Relaxed structures from a DFT study of C on Y's site in Y3Al5O12 (Ia-3d)

They can include metastable forms and reference structures, such as a clean host or a free molecule. Learned potentials proposed many of the starting structures, and made any amorphous part.

A periodic cell (Al20CO48Y11, charge -2, net moment 1 μB), relaxed in DD-RSH-CAM:
80
Lattice="6.0052 6.0052 -6.0052 6.0052 6.0052 6.0052 6.0052 -6.0052 -6.0052" pbc="T T T"
O 11.44 0.634 -10.357
Al 10.59 -0.017 -9.008
O 13.276 2.71 -8.58
O 9.384 1.193 -8.44
Al 12.001 3.066 -7.481
O 8.441 3.311 -7.246
O 7.819 -0.363 -6.591
O 6.597 -4.23 -6.433
O 11.417 1.82 -6.378
O 12.578 4.246 -6.314
Al 9.019 4.477 -6.064
Al 9.038 -1.499 -6.005
Al 6.02 -0.02 -5.975
Y 9.025 1.49 -6.013
Y 15.034 4.526 -5.958
Al 5.995 5.974 -5.981
O 6.589 1.793 -5.683
O 7.768 5.581 -5.704
O 10.216 -0.355 -5.371
O 13.805 6.372 -5.381
O 8.478 -2.629 -4.778
O 14.426 2.666 -4.785
O 9.613 3.379 -4.82
Y 6.067 -3.208 -4.461
Al 5.996 2.972 -4.51
Y 12.008 2.986 -4.498
O 6.394 -0.509 -4.196
O 12.35 0.63 -4.186
O 11.619 5.437 -4.196
C 8.067 6.838 -3.669
O 8.673 1.229 -3.626
O 15.374 4.794 -3.582
O 9.306 7.061 -3.557
O 4.763 2.406 -3.376
O 7.209 3.39 -3.374
O 13.193 8.401 -3.36
Y 4.514 -0.008 -3.023
Al 7.508 0.083 -2.992
Y 10.521 0.085 -2.988
Al 8.96 3.022 -2.998
Al 15.01 3.016 -3.009
Y 13.536 6.02 -2.997
Al 8.961 -2.769 -2.942
Al 10.517 5.829 -2.903
O 4.794 -2.42 -2.65
O 10.815 2.387 -2.641
O 13.194 3.619 -2.645
O 8.676 -1.082 -2.376
O 2.615 1.203 -2.433
O 9.49 4.637 -2.293
O 6.359 0.591 -1.778
O 11.64 6.551 -1.781
O 5.515 5.34 -1.698
Al 11.992 3.025 -1.493
Y 6.017 3.108 -1.531
Y 12.009 9.017 -1.504
O 8.386 2.595 -1.192
O 3.534 3.346 -1.221
O 9.582 8.666 -1.208
O 4.22 -0.367 -0.613
O 10.195 0.365 -0.635
O 7.788 6.371 -0.387
O 11.477 4.185 -0.285
Y 2.893 1.473 -0.104
Y 8.973 4.519 -0.054
Al 5.984 0.027 0.003
Al 9.013 1.501 0.019
Al 6.024 6.006 -0.048
Al 8.999 7.515 0.017
O 5.379 1.788 0.363
O 6.58 4.2 0.411
O 11.388 10.189 0.36
O 10.236 6.38 0.585
O 9.549 2.671 1.204
Al 5.977 2.976 1.501
O 8.644 4.796 2.441
O 4.751 3.52 2.648
Al 9.02 2.988 2.982
Al 7.484 5.988 2.992
O 6.314 5.353 4.154

A periodic cell (Al20CO48Y11, charge -3), relaxed in HSE06:
80
Lattice="6.0052 6.0052 -6.0052 6.0052 6.0052 6.0052 6.0052 -6.0052 -6.0052" pbc="T T T"
O 11.39 0.624 -10.381
Al 8.998 -3.009 -8.996
Al 10.591 -0.031 -9.006
O 13.291 2.711 -8.542
O 9.389 1.186 -8.423
Al 11.996 3.07 -7.476
O 8.438 3.309 -7.248
O 7.815 -0.354 -6.619
O 6.586 -4.244 -6.471
O 11.404 1.818 -6.378
O 12.589 4.25 -6.302
Al 9.021 4.478 -6.058
Al 9.045 -1.484 -6.024
Al 6.012 -0.025 -5.975
Y 9.025 1.499 -6.008
Y 15.03 4.52 -5.972
Al 5.991 5.978 -5.99
O 6.609 1.791 -5.68
O 7.746 5.55 -5.692
O 10.227 -0.344 -5.374
O 13.81 6.365 -5.369
O 8.458 -2.545 -4.766
O 14.408 2.666 -4.792
O 9.623 3.381 -4.811
Y 6.16 -3.259 -4.457
Al 5.999 2.974 -4.508
Y 11.995 2.992 -4.49
O 6.394 -0.519 -4.196
O 12.355 0.641 -4.193
O 11.605 5.442 -4.19
C 7.958 6.867 -3.743
O 8.671 1.218 -3.637
O 15.369 4.777 -3.579
O 9.335 7.173 -3.635
O 4.764 2.388 -3.377
O 7.21 3.407 -3.37
O 13.204 8.386 -3.356
Al 3.028 -3.023 -3.027
Al 8.988 -2.845 -2.965
Y 4.511 -0.014 -3.004
Al 7.518 0.054 -2.99
Y 10.52 0.057 -3.002
Al 8.965 3.034 -2.994
Y 13.518 6.011 -2.994
Al 10.441 5.914 -2.937
O 4.794 -2.413 -2.648
O 10.797 2.379 -2.645
O 13.188 3.627 -2.643
O 8.69 -1.114 -2.359
O 2.618 1.206 -2.436
O 9.504 4.65 -2.279
O 6.372 0.589 -1.77
O 11.617 6.581 -1.784
O 5.508 5.319 -1.691
Al 11.972 3.031 -1.496
Y 6.014 3.092 -1.53
Y 12.007 9.005 -1.501
O 8.379 2.59 -1.195
O 3.548 3.337 -1.208
O 9.62 8.651 -1.209
O 10.196 0.361 -0.663
O 4.227 -0.375 -0.614
O 7.794 6.367 -0.4
O 11.469 4.189 -0.28
Y 8.994 4.519 -0.054
Al 6.032 6.006 -0.051
Al 5.981 0.029 0.016
Y 2.876 1.478 0.043
Al 9.023 1.496 0.021
Al 9.003 7.512 0.012
O 5.406 1.794 0.36
O 6.606 4.205 0.41
O 11.366 10.182 0.361
O 10.241 6.386 0.605
O 9.55 2.668 1.205
Al 5.997 2.981 1.502
O 8.64 4.79 2.432
O 4.775 3.56 2.639
Al 7.489 5.994 2.997
O 6.316 5.337 4.152

A periodic cell (Al20CO48Y11, charge +1), relaxed in HSE06:
80
Lattice="6.0052 6.0052 -6.0052 6.0052 6.0052 6.0052 6.0052 -6.0052 -6.0052" pbc="T T T"
O 11.593 0.696 -10.29
Al 10.607 0.003 -9.023
O 13.261 2.222 -8.463
O 9.387 1.197 -8.432
Al 11.884 2.995 -7.421
O 8.437 3.333 -7.243
O 7.771 -0.397 -6.623
O 6.633 -4.202 -6.44
O 11.366 1.729 -6.352
O 12.584 4.193 -6.37
Al 8.947 -1.555 -6.004
Al 11.76 -0.099 -5.986
Y 8.948 1.488 -5.994
Al 9.012 4.494 -6.026
Y 15.042 4.567 -5.955
Al 6.044 6.001 -5.956
O 6.574 1.781 -5.698
O 7.816 5.654 -5.579
O 13.775 6.364 -5.4
O 10.113 -0.429 -5.313
O 14.423 2.645 -4.843
O 9.634 3.362 -4.822
O 8.439 -2.745 -4.731
Y 5.964 -3.11 -4.578
Al 6.013 2.999 -4.53
Y 11.989 2.996 -4.506
O 12.403 0.562 -4.317
O 6.379 -0.591 -4.237
O 11.539 5.465 -4.236
O 8.664 1.213 -3.644
O 15.399 4.809 -3.634
O 4.755 2.391 -3.429
O 7.216 3.433 -3.39
O 13.245 8.395 -3.403
Al 9.179 -2.717 -3.052
O 8.985 7.079 -3.099
Y 4.512 -0.003 -3.027
Al 7.489 0.064 -3.033
Y 10.533 0.106 -2.958
Al 8.956 3.003 -3.027
Al 15.013 3.03 -3.037
Y 13.521 6.02 -3.028
Al 15.033 8.973 -3.032
Al 10.465 5.832 -2.902
O 4.862 -2.462 -2.691
O 10.83 2.341 -2.672
O 13.197 3.638 -2.702
O 2.613 1.212 -2.472
O 8.627 -1.157 -2.424
O 9.474 4.602 -2.286
C 8.068 7.242 -2.222
O 6.355 0.601 -1.808
O 11.598 6.591 -1.8
O 5.538 5.359 -1.692
Y 6.016 3.081 -1.584
Al 12.01 3.011 -1.545
Y 12.101 9.079 -1.52
O 9.677 8.774 -1.258
O 8.359 2.582 -1.208
O 3.522 3.358 -1.242
O 8.041 6.661 -1.084
O 4.223 -0.387 -0.674
O 10.212 0.368 -0.627
O 11.428 4.179 -0.353
Y 2.931 1.444 -0.191
Y 9.029 4.436 -0.077
Al 5.969 0.028 -0.026
Al 8.994 1.487 -0.007
Al 12.02 5.978 -0.02
Al 9.242 7.646 0.025
O 5.354 1.815 0.345
O 6.666 4.267 0.334
O 11.414 10.227 0.355
O 10.194 6.329 0.572
O 9.607 2.654 1.167
Al 6.069 2.994 1.435
O 8.679 4.764 2.395
O 4.868 3.593 2.583
Al 7.512 5.966 2.942
O 6.362 5.392 4.154

A periodic cell (Al20CO48Y11, charge -3), relaxed in DD-RSH-CAM:
80
Lattice="6.0052 6.0052 -6.0052 6.0052 6.0052 6.0052 6.0052 -6.0052 -6.0052" pbc="T T T"
O 11.389 0.614 -10.38
Al 8.997 -3.008 -8.996
Al 10.581 -0.029 -9.007
O 13.3 2.706 -8.557
O 9.384 1.187 -8.437
Al 12.011 3.062 -7.483
O 8.453 3.311 -7.243
O 7.816 -0.351 -6.611
O 6.578 -4.244 -6.467
O 11.424 1.819 -6.379
O 12.577 4.242 -6.308
Al 9.021 4.483 -6.061
Al 9.043 -1.479 -6.024
Al 6.012 -0.024 -5.977
Y 9.023 1.494 -6.011
Y 15.03 4.522 -5.968
Al 5.998 5.973 -5.984
O 6.592 1.795 -5.688
O 7.756 5.559 -5.691
O 10.222 -0.34 -5.383
O 13.81 6.363 -5.381
O 8.468 -2.539 -4.771
O 14.424 2.668 -4.791
O 9.611 3.377 -4.818
Y 6.156 -3.269 -4.455
Al 6 2.966 -4.507
Y 12.001 2.99 -4.492
O 6.391 -0.482 -4.197
O 12.345 0.632 -4.179
O 11.602 5.454 -4.196
C 7.96 6.889 -3.722
O 8.679 1.215 -3.624
O 15.366 4.779 -3.568
O 9.337 7.181 -3.645
O 4.764 2.405 -3.375
O 7.209 3.366 -3.367
O 13.2 8.398 -3.353
Al 3.029 -3.023 -3.027
Al 8.99 -2.835 -2.972
Y 4.509 -0.013 -3.003
Al 7.52 0.057 -2.993
Y 10.518 0.065 -2.99
Al 8.965 3.03 -2.992
Y 13.514 6.01 -3
Al 10.441 5.915 -2.945
O 4.803 -2.435 -2.648
O 10.803 2.384 -2.644
O 13.184 3.614 -2.644
O 2.616 1.206 -2.456
O 8.687 -1.115 -2.373
O 9.516 4.645 -2.293
O 6.372 0.567 -1.773
O 11.616 6.564 -1.791
O 5.494 5.327 -1.688
Al 11.976 3.028 -1.496
Y 6.005 3.1 -1.526
Y 12.006 9.01 -1.506
O 8.395 2.597 -1.193
O 3.528 3.341 -1.209
O 9.604 8.653 -1.204
O 10.188 0.36 -0.652
O 4.226 -0.373 -0.605
O 7.792 6.363 -0.357
O 11.486 4.186 -0.283
Y 9 4.521 -0.059
Al 5.979 0.026 0.01
Y 2.873 1.485 0.046
Al 9.014 1.496 0.02
Al 6.029 6.003 -0.047
Al 9.001 7.511 0.019
O 5.431 1.796 0.356
O 6.589 4.204 0.408
O 11.383 10.181 0.364
O 10.241 6.386 0.586
O 9.527 2.668 1.203
Al 5.998 2.98 1.501
O 8.643 4.79 2.455
O 4.777 3.544 2.641
Al 7.488 5.993 2.997
O 6.321 5.347 4.158

A periodic cell (Al20CO48Y11, charge +1), relaxed in DD-RSH-CAM:
80
Lattice="6.0052 6.0052 -6.0052 6.0052 6.0052 6.0052 6.0052 -6.0052 -6.0052" pbc="T T T"
O 11.573 0.683 -10.295
Al 10.594 0.003 -9.02
O 9.377 1.196 -8.448
O 13.279 2.221 -8.448
Al 11.89 2.981 -7.416
O 8.45 3.332 -7.242
O 7.771 -0.397 -6.606
O 6.617 -4.204 -6.441
O 12.563 4.185 -6.365
O 11.374 1.725 -6.346
Al 8.943 -1.555 -6.003
Al 11.742 -0.105 -5.98
Y 8.941 1.487 -5.99
Al 9.016 4.496 -6.034
Al 6.042 5.996 -5.952
Y 15.047 4.573 -5.946
O 6.562 1.789 -5.704
O 7.813 5.65 -5.619
O 13.775 6.359 -5.409
O 10.104 -0.427 -5.323
O 14.449 2.65 -4.845
O 9.617 3.364 -4.825
O 8.452 -2.743 -4.732
Y 5.95 -3.127 -4.574
Al 6.01 2.994 -4.528
Y 11.984 2.993 -4.51
O 12.395 0.547 -4.312
O 6.376 -0.568 -4.239
O 11.537 5.479 -4.23
O 8.664 1.214 -3.632
O 15.392 4.81 -3.623
O 4.756 2.407 -3.421
O 7.212 3.4 -3.388
O 13.244 8.409 -3.405
Al 9.189 -2.704 -3.06
O 8.998 7.093 -3.072
Y 4.519 -0.004 -3.03
Al 7.491 0.062 -3.036
Y 10.531 0.119 -2.953
Al 8.95 3.005 -3.027
Al 15.012 3.032 -3.04
Y 13.516 6.024 -3.028
Al 15.029 8.97 -3.031
Al 10.467 5.828 -2.894
O 4.87 -2.489 -2.685
O 10.835 2.349 -2.672
O 13.192 3.623 -2.706
O 2.613 1.207 -2.488
O 8.635 -1.152 -2.447
O 9.48 4.596 -2.295
C 8.091 7.261 -2.208
O 6.358 0.579 -1.81
O 11.602 6.563 -1.795
O 5.512 5.366 -1.682
Y 6.021 3.087 -1.578
Al 12.011 3.01 -1.545
Y 12.105 9.089 -1.528
O 9.68 8.791 -1.252
O 8.376 2.585 -1.203
O 3.497 3.357 -1.243
O 8.071 6.69 -1.081
O 4.219 -0.377 -0.664
O 10.207 0.37 -0.618
O 11.438 4.17 -0.349
Y 2.916 1.445 -0.207
Y 9.039 4.435 -0.084
Al 5.966 0.03 -0.028
Al 8.988 1.484 -0.006
Al 12.023 5.978 -0.019
Al 9.258 7.655 0.022
O 5.381 1.819 0.332
O 6.651 4.269 0.335
O 11.429 10.227 0.359
O 10.197 6.334 0.561
O 9.594 2.653 1.164
Al 6.07 2.994 1.433
O 8.685 4.765 2.41
O 4.87 3.575 2.579
Al 7.511 5.962 2.936
O 6.358 5.398 4.144

A periodic cell (Al20CO48Y11, atomic moments summing to 0.7 μB), relaxed in r2SCAN:
80
Lattice="6.0052 6.0052 -6.0052 6.0052 6.0052 6.0052 6.0052 -6.0052 -6.0052" pbc="T T T"
O 11.526 0.699 -10.409
Al 10.589 0.087 -9.12
O 9.413 1.211 -8.424
O 12.996 1.96 -8.376
Al 11.85 2.995 -7.4
O 8.433 3.323 -7.232
O 7.783 -0.399 -6.611
O 6.643 -4.215 -6.429
O 12.618 4.183 -6.377
O 11.311 1.801 -6.232
Al 8.973 -1.552 -6.008
Y 8.956 1.484 -5.958
Al 9.005 4.484 -6.013
Y 15.039 4.5 -6.018
Al 6.047 5.985 -6.012
Al 12.02 5.978 -5.988
Al 11.915 0.009 -5.852
O 6.582 1.763 -5.672
O 7.79 5.616 -5.587
O 10.198 -0.415 -5.439
O 13.834 6.319 -5.373
O 14.44 2.648 -4.799
O 9.597 3.376 -4.776
O 8.353 -2.653 -4.745
Y 5.997 -3.103 -4.539
Al 6.003 2.982 -4.519
Y 11.987 3.057 -4.452
O 6.347 -0.597 -4.239
O 12.404 0.583 -4.195
O 11.629 5.385 -4.208
O 9.494 7.311 -3.669
O 8.661 1.156 -3.622
O 15.49 4.775 -3.529
O 4.787 2.341 -3.39
O 7.209 3.424 -3.366
O 13.247 8.397 -3.405
Y 4.5 -0.025 -3.006
Al 7.509 -0.05 -3.035
Y 10.506 0.018 -2.961
Al 3.04 2.987 -2.977
Al 8.98 3.05 -3.004
Al 10.416 5.988 -3.003
Y 13.518 5.985 -2.99
O 4.819 -2.417 -2.662
O 10.808 2.374 -2.637
O 13.254 3.616 -2.632
O 8.607 -1.317 -2.441
O 2.647 1.205 -2.407
O 9.452 4.715 -2.299
C 7.109 6.652 -1.97
O 5.934 5.893 -1.854
O 6.405 0.548 -1.789
O 11.634 6.579 -1.804
Y 6.08 2.865 -1.558
Al 12.021 3.004 -1.514
Y 12.06 9.004 -1.522
O 9.632 8.639 -1.271
O 8.397 2.567 -1.208
O 3.661 3.354 -1.191
O 10.201 0.335 -0.681
O 7.708 6.546 -0.695
O 4.256 -0.414 -0.61
O 11.422 4.177 -0.34
Y 9.029 4.46 -0.1
Al 9.027 1.463 0.006
Al 11.995 5.977 -0.027
Al 9.074 7.567 -0.01
Y 2.989 1.427 0.074
O 5.486 1.764 0.347
O 6.595 4.264 0.269
O 11.387 10.191 0.35
O 10.165 6.34 0.554
O 9.593 2.654 1.181
Al 6.059 3.011 1.445
O 8.636 4.772 2.407
O 4.874 3.672 2.575
Al 3.205 2.996 2.921
Al 9.009 2.987 2.979
Al 7.522 5.985 3.04
O 6.355 5.366 4.199

A periodic cell (Al20CO48Y11, atomic moments summing to 0.7 μB), relaxed in r2SCAN:
80
Lattice="6.0052 6.0052 -6.0052 6.0052 6.0052 6.0052 6.0052 -6.0052 -6.0052" pbc="T T T"
O 11.524 0.667 -10.314
Al 9.023 -2.976 -8.98
Al 10.602 0 -8.991
Al 8.998 2.985 -8.981
Al 14.972 3.01 -8.987
O 13.229 2.584 -8.619
O 9.39 1.205 -8.387
Al 12.013 3.011 -7.486
O 8.4 3.374 -7.186
O 7.764 -0.37 -6.619
O 6.66 -4.262 -6.355
O 11.422 1.773 -6.379
O 12.585 4.229 -6.325
Y 9.032 1.449 -6.06
Al 8.998 -1.488 -6.007
Al 9.168 4.397 -5.997
Y 14.964 4.525 -6.002
O 6.578 1.796 -5.651
O 10.21 -0.366 -5.377
O 13.777 6.408 -5.395
O 8.022 5.373 -4.963
O 8.37 -2.579 -4.793
O 14.437 2.669 -4.766
O 9.707 3.229 -4.804
Al 5.939 3.013 -4.565
Y 12.062 2.955 -4.487
Y 6.019 -3.076 -4.43
O 6.361 -0.595 -4.208
O 12.357 0.62 -4.158
O 11.606 5.421 -4.214
O 9.492 7.407 -3.701
O 8.614 1.193 -3.586
O 15.389 4.806 -3.577
C 7.904 4.973 -3.65
O 7.305 3.697 -3.543
O 4.849 2.449 -3.337
O 13.189 8.376 -3.316
Al 10.429 6.117 -3.09
Y 4.508 0.004 -2.978
Al 7.491 -0.037 -2.983
Y 10.511 -0.042 -3.021
Al 9.103 2.849 -3.012
Y 13.506 5.992 -2.982
O 9.079 4.856 -2.891
O 4.752 -2.393 -2.588
O 10.82 2.437 -2.588
O 13.235 3.608 -2.604
O 8.658 -1.196 -2.363
O 2.66 1.237 -2.405
O 6.377 0.596 -1.77
O 11.533 6.531 -1.772
O 5.561 5.302 -1.712
Al 12.045 3.005 -1.451
Y 5.984 3.103 -1.457
Y 11.985 9.021 -1.497
O 8.418 2.734 -1.261
O 3.59 3.343 -1.175
O 9.631 8.658 -1.184
O 10.139 0.428 -0.669
O 4.189 -0.341 -0.586
O 11.352 4.193 -0.351
O 7.804 6.368 -0.422
Al 6.004 0.024 0.016
Al 11.808 0.082 0.007
Al 8.954 1.558 -0.008
Al 6.033 6.007 -0.047
Al 11.973 5.979 0.015
Al 9.01 7.521 0.02
Y 3.011 1.536 0.1
Y 8.933 4.561 0.137
O 5.42 1.821 0.349
O 6.617 4.211 0.436
O 11.386 10.279 0.368
O 10.227 6.393 0.662
O 9.527 2.655 1.239
Al 5.986 2.997 1.54
O 8.608 4.792 2.455
O 4.812 3.684 2.667
Al 7.504 6.038 3.052
O 6.406 5.444 4.319
